Relaxed structures: CsSrF3

In CsSrF3, one F atom in 21 was replaced by O, S or Cl. All runs used one cell of 35 atoms, in which the atoms and the lattice relaxed.

CsSrF3 (Pm-3m), relaxed in HSE06:
{"group": "Pm-3m", "cell": {"a": 4.788}, "sites": [["Cs", "1a", 0, 0, 0], ["F", "3c", 0, 0.5, 0.5], ["Sr", "1b", 0.5, 0.5, 0.5]]}

O substituting for F in CsSrF3 (Pm-3m), 1 in 21, spin-polarized, relaxed in HSE06:
35
Lattice="4.8083 -4.7753 -4.7829 -4.8146 0.0087 -9.5808 9.6112 4.7653 0.0046" pbc="T T T"
O -0.007 -2.381 -11.971
Sr 2.494 -2.361 -11.968
F 4.859 -2.027 -12.015
F 7.562 0.015 -11.927
F 7.034 -2.388 -9.561
F 2.666 -2.346 -9.565
Cs 0.002 -0.041 -9.58
Cs 9.629 -0.025 -9.577
F 2.395 2.389 -9.577
F 6.977 2.484 -9.571
Cs 4.822 0.005 -9.52
F 9.617 2.276 -7.448
Sr 2.401 -2.385 -7.18
Sr 7.196 -2.389 -7.168
F 2.222 0.015 -7.179
F 7.206 -0.003 -7.178
F 12.19 -0.02 -7.177
Sr 2.416 2.415 -7.174
Sr 7.216 2.384 -7.188
F -2.303 0.019 -7.108
F 4.815 2.267 -7.01
F 4.796 -2.282 -6.908
Cs 4.799 -4.73 -4.78
F 7.436 -2.49 -4.785
F 2.135 -2.424 -4.796
Cs -0.003 0.002 -4.789
Cs 4.783 0.02 -4.779
Cs 9.591 -0.011 -4.835
F 7.378 2.383 -4.795
F 4.789 2.503 -2.562
F 2.296 -0.014 -2.469
F 6.851 -0.02 -2.429
Sr 7.189 2.355 -2.399
Sr 11.918 2.355 -2.388
F 9.554 2.022 -2.341

O substituting for F in CsSrF3 (Pm-3m), 1 in 21, spin-polarized, relaxed in PBEsol:
35
Lattice="4.7423 -4.7195 -4.7258 -4.7451 0.0218 -9.4761 9.457 4.6858 0.0058" pbc="T T T"
F 4.789 -1.816 -11.887
O -0.007 -2.344 -11.836
Sr 2.471 -2.315 -11.839
F 7.613 0.024 -11.773
F 6.838 -2.366 -9.451
F 2.677 -2.293 -9.456
Cs -0.02 -0.101 -9.481
Cs 9.556 -0.04 -9.491
F 2.351 2.358 -9.471
F 6.803 2.533 -9.458
Cs 4.746 -0.002 -9.363
F 9.466 2.194 -7.443
Sr 2.366 -2.355 -7.098
Sr 7.091 -2.368 -7.087
F 2.117 0.025 -7.093
F 7.095 -0.012 -7.095
F 12.072 -0.049 -7.098
Sr 7.098 2.343 -7.104
Sr 2.363 2.408 -7.092
F -2.228 0.034 -6.968
F 4.73 2.18 -6.855
F 4.723 -2.219 -6.748
Cs 9.443 -0.023 -4.828
Cs 4.752 -4.609 -4.716
F 7.386 -2.558 -4.732
F 2.055 -2.417 -4.741
Cs -0.005 0.005 -4.735
Cs 4.633 0.016 -4.7
F 7.351 2.341 -4.74
F 4.717 2.515 -2.61
F 2.218 -0.025 -2.503
F 6.576 -0.049 -2.418
Sr 7.083 2.287 -2.373
Sr 11.718 2.291 -2.352
F 9.4 1.791 -2.304

O substituting for F in CsSrF3 (Pm-3m), 1 in 21, spin-polarized, relaxed in r2SCAN:
35
Lattice="4.782 -4.7518 -4.7589 -4.7854 0.015 -9.5361 9.5424 4.7233 0.0067" pbc="T T T"
F 4.831 -1.944 -11.952
O -0.006 -2.366 -11.913
Sr 2.484 -2.341 -11.912
F 7.592 0.012 -11.866
F 6.98 -2.397 -9.514
F 2.658 -2.343 -9.519
Cs -0.012 -0.052 -9.539
Cs 9.612 -0.042 -9.537
F 2.374 2.371 -9.53
F 6.909 2.487 -9.523
Cs 4.783 0.002 -9.435
F 9.55 2.239 -7.416
F 2.189 0.017 -7.153
Sr 7.165 2.361 -7.153
Sr 2.386 -2.374 -7.145
Sr 7.15 -2.385 -7.131
F -2.275 0.026 -7.063
F 7.158 -0.012 -7.142
F 12.126 -0.041 -7.131
Sr 2.394 2.409 -7.139
F 4.779 2.225 -6.969
F 4.766 -2.263 -6.868
Cs 4.785 -4.695 -4.752
F 7.407 -2.511 -4.761
F 2.115 -2.404 -4.772
Cs -0.005 0.002 -4.766
Cs 9.532 -0.026 -4.849
F 7.335 2.374 -4.769
Cs 4.704 0.018 -4.747
F 4.755 2.503 -2.556
F 2.266 -0.021 -2.469
F 6.723 -0.036 -2.418
Sr 7.14 2.319 -2.386
Sr 11.831 2.317 -2.371
F 9.485 1.92 -2.332

S substituting for F in CsSrF3 (Pm-3m), 1 in 21, spin-polarized, relaxed in HSE06:
35
Lattice="4.9595 -4.785 -4.7831 -4.9767 -0.0066 -9.5762 9.9247 4.7728 0.0174" pbc="T T T"
S -0.015 -2.4 -11.965
F 6.996 -0.034 -12.004
F 5.191 -2.799 -11.891
Sr 2.886 -2.382 -11.941
F 2.898 0.006 -11.908
F 6.912 2.307 -9.567
F 2.467 2.379 -9.564
F 2.923 -2.412 -9.532
F 7.464 -2.378 -9.518
Cs 0.039 0.093 -9.473
Cs 9.938 -0.154 -9.403
Cs 4.983 -0.073 -9.447
F -0.011 -2.324 -7.448
F -2.35 0.022 -7.277
Sr 2.473 -2.397 -7.176
F 2.775 -0.008 -7.169
F 7.436 -0.011 -7.168
F 12.096 -0.014 -7.167
Sr 2.56 2.407 -7.156
Sr 7.438 2.418 -7.228
Sr 7.433 -2.439 -7.108
F 4.984 2.564 -7.029
F 4.957 -2.47 -6.905
Cs 4.933 0.132 -4.932
Cs 9.888 0.052 -4.889
F 2.023 -2.382 -4.821
F 7.959 -2.328 -4.769
Cs -0.007 -0.005 -4.785
F 7.407 2.357 -4.818
F 4.927 2.199 -2.523
Sr 7.352 2.356 -2.396
Sr 11.986 2.361 -2.394
F 9.68 2.777 -2.445
F 2.337 -0.032 -2.293
Cs 9.872 4.671 -0.079

S substituting for F in CsSrF3 (Pm-3m), 1 in 21, spin-polarized, relaxed in PBEsol:
35
Lattice="4.8599 -4.7051 -4.7344 -4.898 -0.0181 -9.4893 9.7677 4.7309 0.0232" pbc="T T T"
S -0.029 -2.366 -11.852
F 6.748 -0.042 -11.881
Sr 2.834 -2.321 -11.833
F 2.963 0.042 -11.8
Cs -0.001 0.083 -9.478
F 6.773 2.273 -9.465
F 2.425 2.352 -9.473
Cs 4.852 4.621 -9.468
F 2.894 -2.372 -9.445
F 7.229 -2.368 -9.424
Cs 4.906 -0.068 -9.317
Cs 9.78 -0.115 -9.335
F -0.028 -2.199 -7.404
F -2.564 0.062 -7.253
Sr 7.31 2.419 -7.152
Sr 2.42 -2.357 -7.107
F 2.829 -0.013 -7.078
F 7.304 0.009 -7.096
F 11.779 0.03 -7.113
F 0.219 1.773 -7.086
Sr 2.496 2.359 -7.089
Sr 7.299 -2.402 -7.039
F 4.89 2.526 -6.903
F 4.869 -2.514 -6.811
Cs 4.829 0.132 -4.856
Cs 9.703 0.085 -4.874
F 1.947 -2.342 -4.769
F 7.38 2.386 -4.767
F 7.836 -2.255 -4.726
Cs -0.009 -0.004 -4.74
F 4.858 2.196 -2.553
Sr 11.774 2.338 -2.358
Sr 7.252 2.364 -2.368
F 9.53 2.95 -2.37
F 2.545 -0.071 -2.226

S substituting for F in CsSrF3 (Pm-3m), 1 in 21, spin-polarized, relaxed in r2SCAN:
35
Lattice="4.913 -4.7525 -4.7544 -4.9463 -0.008 -9.5341 9.8591 4.7653 0.0207" pbc="T T T"
F 6.907 -0.027 -11.951
S -0.026 -2.382 -11.907
Sr 2.861 -2.35 -11.882
F 5.151 -2.805 -11.826
F 2.9 0.029 -11.842
F 2.892 -2.383 -9.485
F 7.404 -2.348 -9.466
F 6.858 2.298 -9.519
F 2.447 2.377 -9.519
Cs 4.948 -0.067 -9.39
Cs 0.053 0.105 -9.444
Cs 9.847 -0.144 -9.347
F -0.014 -2.299 -7.4
F -2.375 0.036 -7.258
Sr 7.394 2.426 -7.194
Sr 2.447 -2.378 -7.139
Sr 7.359 -2.417 -7.064
F 2.758 0.001 -7.13
F 7.376 0.005 -7.129
F 11.995 0.009 -7.128
Sr 2.551 2.403 -7.122
F 4.959 2.561 -6.999
F 4.908 -2.457 -6.879
Cs 9.805 0.076 -4.868
Cs 4.906 0.153 -4.911
F 2.002 -2.373 -4.793
Cs -0.01 -0.002 -4.762
F 7.349 2.357 -4.792
F 7.895 -2.288 -4.739
F 4.881 2.201 -2.505
Sr 7.289 2.359 -2.382
Sr 11.892 2.359 -2.377
F 9.602 2.814 -2.432
F 2.356 -0.039 -2.267
Cs 9.787 4.657 -0.06

Cl substituting for F in CsSrF3 (Pm-3m), 1 in 21, relaxed in HSE06:
35
Lattice="4.939 -4.7912 -4.7758 -4.9557 -0.0023 -9.566 9.8781 4.7729 0.018" pbc="T T T"
Cl -0.015 -2.4 -11.95
F 7.052 -0.009 -11.99
F 5.137 -2.631 -11.865
Sr 2.811 -2.409 -11.929
F 2.795 -0.019 -11.893
F 6.964 2.348 -9.562
F 2.454 2.382 -9.553
F 2.818 -2.406 -9.531
F 7.456 -2.362 -9.512
Cs 4.949 -0.054 -9.491
Cs 9.9 -0.146 -9.414
Cs 0.1 0.089 -9.439
F 0.004 -2.407 -7.427
Sr 2.462 -2.399 -7.167
F -2.18 -0.007 -7.176
F 2.648 0.005 -7.17
F 7.401 -0.013 -7.158
Sr 7.419 2.403 -7.211
Sr 7.384 -2.429 -7.106
F 12.155 -0.03 -7.147
Sr 2.549 2.425 -7.146
F 4.971 2.543 -7.05
F 4.921 -2.391 -6.908
Cs 4.903 0.121 -4.903
F 2.107 -2.393 -4.804
F 7.839 -2.374 -4.754
Cs -0.007 -0.004 -4.779
Cs 9.853 0.028 -4.825
F 7.347 2.337 -4.805
F 4.893 2.223 -2.491
F 9.666 2.606 -2.452
F 2.166 0 -2.383
Sr 7.315 2.341 -2.395
Sr 11.992 2.384 -2.388
Cs 9.764 4.676 -0.101

Cl substituting for F in CsSrF3 (Pm-3m), 1 in 21, relaxed in PBEsol:
35
Lattice="4.8776 -4.74 -4.7205 -4.9003 -0.006 -9.4579 9.7616 4.7234 0.0228" pbc="T T T"
F 6.918 -0.013 -11.858
Cl -0.02 -2.378 -11.814
Sr 2.78 -2.387 -11.788
F 5.084 -2.644 -11.715
F 2.803 -0.02 -11.746
F 6.816 2.321 -9.45
F 2.834 -2.379 -9.416
F 7.369 -2.325 -9.394
Cs 4.886 -0.058 -9.388
F 2.422 2.354 -9.442
Cs 9.779 -0.168 -9.286
Cs 0.116 0.099 -9.31
F 0.006 -2.386 -7.4
Sr 2.43 -2.375 -7.085
F -2.119 -0.012 -7.089
F 2.639 0.007 -7.09
F 7.311 -0.013 -7.073
F 11.983 -0.033 -7.056
Sr 2.528 2.404 -7.059
Sr 7.337 2.378 -7.135
Sr 7.285 -2.404 -7.012
F 4.92 2.54 -6.94
F 4.854 -2.364 -6.769
Cs 4.843 0.142 -4.861
F 2.027 -2.37 -4.754
Cs 9.735 0.032 -4.758
F 7.253 2.299 -4.752
F 7.806 -2.348 -4.696
Cs -0.009 -0.005 -4.724
F 4.824 2.174 -2.486
F 2.101 0.002 -2.36
Sr 7.216 2.31 -2.367
Sr 11.842 2.361 -2.358
F 9.538 2.617 -2.431
Cs 9.628 4.614 -0.116

Cl substituting for F in CsSrF3 (Pm-3m), 1 in 21, relaxed in r2SCAN:
35
Lattice="4.9005 -4.764 -4.7465 -4.9363 -0.0041 -9.5253 9.8222 4.7576 0.0278" pbc="T T T"
Cl -0.03 -2.387 -11.892
Sr 2.783 -2.392 -11.869
F 6.989 -0.004 -11.939
F 5.102 -2.611 -11.773
F 2.773 -0.012 -11.817
F 2.769 -2.387 -9.484
F 7.417 -2.337 -9.456
F 6.895 2.335 -9.508
F 2.431 2.374 -9.505
Cs 4.914 -0.061 -9.44
Cs 9.833 -0.146 -9.35
Cs 0.125 0.099 -9.381
F -0.001 -2.402 -7.375
Sr 7.376 2.399 -7.172
Sr 2.438 -2.385 -7.13
Sr 7.322 -2.411 -7.059
F -2.153 -0.007 -7.136
F 2.62 0.011 -7.139
F 7.349 -0.006 -7.116
F 12.078 -0.023 -7.092
Sr 2.543 2.421 -7.108
F 4.947 2.543 -7.011
F 4.877 -2.368 -6.884
Cs 4.865 0.135 -4.881
F 2.107 -2.382 -4.776
Cs -0.012 -0.003 -4.756
Cs 9.784 0.049 -4.791
F 7.281 2.325 -4.776
F 7.803 -2.347 -4.723
F 4.85 2.209 -2.474
F 9.596 2.6 -2.458
F 2.129 0.001 -2.376
Sr 7.255 2.331 -2.377
Sr 11.915 2.381 -2.362
Cs 9.672 4.654 -0.104
